Relaxed structures: CoZnO2

In CoZnO2, one O atom in 16 (next to 3 Co and 1 Zn) was replaced by H or F. All runs used one cell of 32 atoms, in which the atoms and the lattice relaxed.

CoZnO2 (Pc), spin-polarized, relaxed in r2SCAN:
{"group": "Pc", "cell": {"a": 3.216, "b": 5.617, "c": 6.111, "beta": 121.63}, "sites": [["Co", "2a", 0.9942, 0.0794, 0.9959], ["O", "2a", 0.3778, 0.086, 0.3774], ["O", "2a", 0.8791, 0.4144, 0.8782], ["Zn", "2a", 0.4991, 0.4183, 0.4987]]}

H substituting for O (next to 3 Co and 1 Zn) in CoZnO2 (Pc), 1 in 16, spin-polarized, relaxed in PBEsol:
32
Lattice="6.287 0.0269 0.0709 3.1665 5.5476 -0.0081 0.1137 -0.0814 10.223" pbc="T T T"
Zn 7.862 3.304 0.063
O 6.331 0.458 1.822
O 3.177 0.459 1.882
O 4.753 3.234 1.97
O 7.894 3.305 2.03
Co 4.75 5.127 2.428
Co 7.932 5.191 2.545
Zn 3.168 2.304 2.593
Zn 6.33 2.281 2.587
O 4.78 5.043 4.404
O 7.89 5.089 4.489
O 3.189 2.239 4.553
O 6.314 2.242 4.556
Co 6.321 0.376 5.138
Co 3.116 0.385 5.16
Zn 4.75 3.238 5.197
Zn 7.874 3.237 5.173
O 3.115 0.412 7.1
O 6.371 0.415 7.078
O 7.894 3.293 7.128
O 4.754 3.316 7.154
Zn 3.176 2.301 7.696
Zn 6.326 2.292 7.723
Co 7.909 5.154 7.719
Co 4.728 5.147 8.017
O 8.1 5.105 9.642
O 3.266 2.179 9.651
O 6.448 2.163 9.675
H 5.086 4.892 9.687
Co 0.467 0.196 9.976
Co 3.243 0.291 10.17
Zn 4.853 3.136 10.233

F substituting for O (next to 3 Co and 1 Zn) in CoZnO2 (Pc), 1 in 16, spin-polarized, relaxed in PBEsol:
32
Lattice="6.3712 0.0136 0.055 3.1973 5.508 0.1321 0.0884 0.196 10.4653" pbc="T T T"
Zn 7.974 3.103 0.136
Co 3.575 0.344 0.236
Zn 4.794 3.114 0.168
Co 5.995 0.355 0.271
O 3.096 0.678 2.014
O 6.382 0.598 2.102
O 4.783 3.341 2.116
O 7.934 3.36 2.095
Co 7.875 5.268 2.56
Co 4.789 5.201 2.698
Zn 6.369 2.442 2.815
Zn 3.157 2.51 2.784
O 4.698 5.078 4.618
O 7.908 5.163 4.596
O 3.17 2.33 4.716
O 6.381 2.344 4.759
Co 3.042 0.404 5.2
Co 6.277 0.431 5.233
Zn 4.762 3.225 5.405
Zn 7.955 3.329 5.389
O 3.483 0.71 7.112
O 6.598 0.599 7.185
O 4.924 3.372 7.369
O 8.087 3.355 7.355
Co 5.118 5.278 7.43
Co 8.189 5.24 7.823
Zn 6.51 2.399 8.027
Zn 3.305 2.457 8.016
O 8.096 5.183 9.755
O 3.311 2.397 9.952
O 6.464 2.392 9.977
F 4.902 5.341 10.286

F substituting for O (next to 3 Co and 1 Zn) in CoZnO2 (Pc), 1 in 16, spin-polarized, relaxed in r2SCAN (doubtful: this method may have relaxed the cell to another structure than the given one):
32
Lattice="6.4835 0.0117 0.0175 3.2518 5.6256 0.0322 0.0287 0.0459 10.4593" pbc="T T T"
Co 6.194 0.436 0.063
Co 3.357 0.515 0.067
Zn 4.884 3.132 0.082
Zn 8.094 3.223 0.059
O 3.254 0.522 2.008
O 6.535 0.542 2.008
O 4.887 3.338 2.015
O 8.134 3.346 2.024
Co 4.882 5.217 2.647
Co 8.158 5.242 2.627
Zn 3.26 2.405 2.656
Zn 6.519 2.41 2.653
O 3.272 2.371 4.625
O 6.511 2.375 4.627
O 4.897 5.179 4.639
O 8.134 5.186 4.621
Co 3.263 0.48 5.203
Co 6.488 0.485 5.204
Zn 4.892 3.295 5.25
Zn 8.126 3.311 5.251
O 3.265 0.523 7.203
O 6.492 0.514 7.208
O 4.896 3.318 7.244
O 8.127 3.319 7.231
Co 4.89 5.217 7.683
Zn 3.263 2.395 7.846
Co 8.122 5.202 7.82
Zn 6.519 2.38 7.875
O 3.278 2.389 9.832
O 8.058 5.113 9.797
F 4.954 5.198 9.843
O 6.526 2.355 9.851
